Relaxed structures: MgCd2Zn3S6

One point defect at a time was put into MgCd2Zn3S6: Mg-on-Zn antisite (site 2 of 3); Cd vacancy (site 1 of 2). The perfect cell has 48 atoms. Its lattice was held, and the atoms relaxed.

MgCd2Zn3S6 (P3m1), relaxed in r2SCAN:
{"group": "P3m1", "cell": {"a": 3.944, "c": 19.536}, "sites": [["Cd", "1a", 0, 0, 0.3266], ["Cd", "1b", "1/3", "2/3", 0.5086], ["Mg", "1c", "2/3", "1/3", 0.1541], ["S", "1a", 0, 0, 0.1972], ["S", "1a", 0, 0, 0.716], ["S", "1b", "1/3", "2/3", 0.3795], ["S", "1b", "1/3", "2/3", 0.8721], ["S", "1c", "2/3", "1/3", 0.0288], ["S", "1c", "2/3", "1/3", 0.5607], ["Zn", "1a", 0, 0, 0.8355], ["Zn", "1b", "1/3", "2/3", 0.9913], ["Zn", "1c", "2/3", "1/3", 0.6797]]}

A neutral Mg-on-Zn antisite (site 2 of 3) in MgCd2Zn3S6 (P3m1), 48-atom cell, relaxed in r2SCAN:
{"group": "P3m1", "cell": {"a": 7.888, "c": 19.536}, "sites": [["Cd", "1a", 0, 0, 0.6734], ["Cd", "1b", "1/3", "2/3", 0.493], ["Cd", "3d", 0.3336, 0.1668, 0.4916], ["Cd", "3d", 0.5003, 0.0006, 0.6733], ["Mg", "1a", 0, 0, 0.1639], ["Mg", "1c", "2/3", "1/3", 0.8441], ["Mg", "3d", 0.1667, 0.3334, 0.8457], ["S", "1a", 0, 0, 0.2879], ["S", "1a", 0, 0, 0.8028], ["S", "1b", "1/3", "2/3", 0.1281], ["S", "1b", "1/3", "2/3", 0.6215], ["S", "1c", "2/3", "1/3", 0.4393], ["S", "1c", "2/3", "1/3", 0.9688], ["S", "3d", 0.0004, 0.5002, 0.2842], ["S", "3d", 0.0007, 0.5004, 0.8025], ["S", "3d", 0.1667, 0.3335, 0.9711], ["S", "3d", 0.1673, 0.3346, 0.4404], ["S", "3d", 0.3332, 0.1666, 0.6206], ["S", "3d", 0.3427, 0.1713, 0.1263], ["Zn", "1b", "1/3", "2/3", 0.0088], ["Zn", "1c", "2/3", "1/3", 0.3203], ["Zn", "3d", 0.1672, 0.3344, 0.3217], ["Zn", "3d", 0.3359, 0.1679, 0.0074], ["Zn", "3d", 0.5003, 0.0005, 0.1646]]}

A neutral Mg-on-Zn antisite (site 2 of 3) in MgCd2Zn3S6 (P3m1), 48-atom cell, relaxed in PBEsol:
{"group": "P3m1", "cell": {"a": 7.838, "c": 19.4}, "sites": [["Cd", "1a", 0, 0, 0.6727], ["Cd", "1b", "1/3", "2/3", 0.4931], ["Cd", "3d", 0.3336, 0.1668, 0.4916], ["Cd", "3d", 0.5003, 0.0006, 0.6726], ["Mg", "1a", 0, 0, 0.1641], ["Mg", "1c", "2/3", "1/3", 0.8436], ["Mg", "3d", 0.1667, 0.3333, 0.8455], ["S", "1a", 0, 0, 0.2888], ["S", "1a", 0, 0, 0.8016], ["S", "1b", "1/3", "2/3", 0.1286], ["S", "1b", "1/3", "2/3", 0.6213], ["S", "1c", "2/3", "1/3", 0.4397], ["S", "1c", "2/3", "1/3", 0.969], ["S", "3d", 0.0004, 0.5002, 0.2846], ["S", "3d", 0.0009, 0.5005, 0.8013], ["S", "3d", 0.1667, 0.3335, 0.9717], ["S", "3d", 0.1674, 0.3347, 0.4409], ["S", "3d", 0.3332, 0.1666, 0.6203], ["S", "3d", 0.344, 0.172, 0.1266], ["Zn", "1b", "1/3", "2/3", 0.009], ["Zn", "1c", "2/3", "1/3", 0.3206], ["Zn", "3d", 0.1673, 0.3346, 0.322], ["Zn", "3d", 0.336, 0.168, 0.0074], ["Zn", "3d", 0.5002, 0.0003, 0.1649]]}

A neutral Cd vacancy (site 1 of 2) in MgCd2Zn3S6 (P3m1), 48-atom cell, relaxed in r2SCAN:
{"group": "P3m1", "cell": {"a": 7.888, "c": 19.536}, "sites": [["Cd", "1a", 0, 0, 0.6715], ["Cd", "3d", 0.0151, 0.5075, 0.6706], ["Cd", "3d", 0.3241, 0.162, 0.4886], ["Mg", "1c", "2/3", "1/3", 0.8442], ["Mg", "3d", 0.167, 0.3339, 0.8449], ["S", "1a", 0, 0, 0.2876], ["S", "1a", 0, 0, 0.8015], ["S", "1b", "1/3", "2/3", 0.1283], ["S", "1b", "1/3", "2/3", 0.6101], ["S", "1c", "2/3", "1/3", 0.4404], ["S", "1c", "2/3", "1/3", 0.9708], ["S", "3d", 0.0003, 0.5001, 0.801], ["S", "3d", 0.0005, 0.5002, 0.2852], ["S", "3d", 0.1666, 0.3333, 0.971], ["S", "3d", 0.1796, 0.3591, 0.4432], ["S", "3d", 0.3328, 0.1664, 0.1288], ["S", "3d", 0.3358, 0.1679, 0.6192], ["Zn", "1a", 0, 0, 0.1671], ["Zn", "1b", "1/3", "2/3", 0.0086], ["Zn", "1c", "2/3", "1/3", 0.321], ["Zn", "3d", 0.0003, 0.5002, 0.1655], ["Zn", "3d", 0.1676, 0.3351, 0.3257], ["Zn", "3d", 0.3333, 0.1666, 0.0089]]}

A neutral Cd vacancy (site 1 of 2) in MgCd2Zn3S6 (P3m1), 48-atom cell, relaxed in PBEsol:
{"group": "P3m1", "cell": {"a": 7.838, "c": 19.4}, "sites": [["Cd", "1a", 0, 0, 0.6702], ["Cd", "3d", 0.0164, 0.5082, 0.6694], ["Cd", "3d", 0.3223, 0.1612, 0.4879], ["Mg", "1c", "2/3", "1/3", 0.8438], ["Mg", "3d", 0.1669, 0.3338, 0.8445], ["S", "1a", 0, 0, 0.2887], ["S", "1a", 0, 0, 0.7999], ["S", "1b", "1/3", "2/3", 0.1288], ["S", "1b", "1/3", "2/3", 0.6078], ["S", "1c", "2/3", "1/3", 0.4411], ["S", "1c", "2/3", "1/3", 0.9713], ["S", "3d", 0.0004, 0.5002, 0.7993], ["S", "3d", 0.0006, 0.5003, 0.2859], ["S", "3d", 0.1666, 0.3332, 0.9715], ["S", "3d", 0.1818, 0.3635, 0.4444], ["S", "3d", 0.3327, 0.1663, 0.1294], ["S", "3d", 0.3362, 0.1681, 0.6185], ["Zn", "1a", 0, 0, 0.168], ["Zn", "1b", "1/3", "2/3", 0.0089], ["Zn", "1c", "2/3", "1/3", 0.3216], ["Zn", "3d", 0.0004, 0.5002, 0.166], ["Zn", "3d", 0.1676, 0.3351, 0.3267], ["Zn", "3d", 0.3332, 0.1666, 0.0093]]}
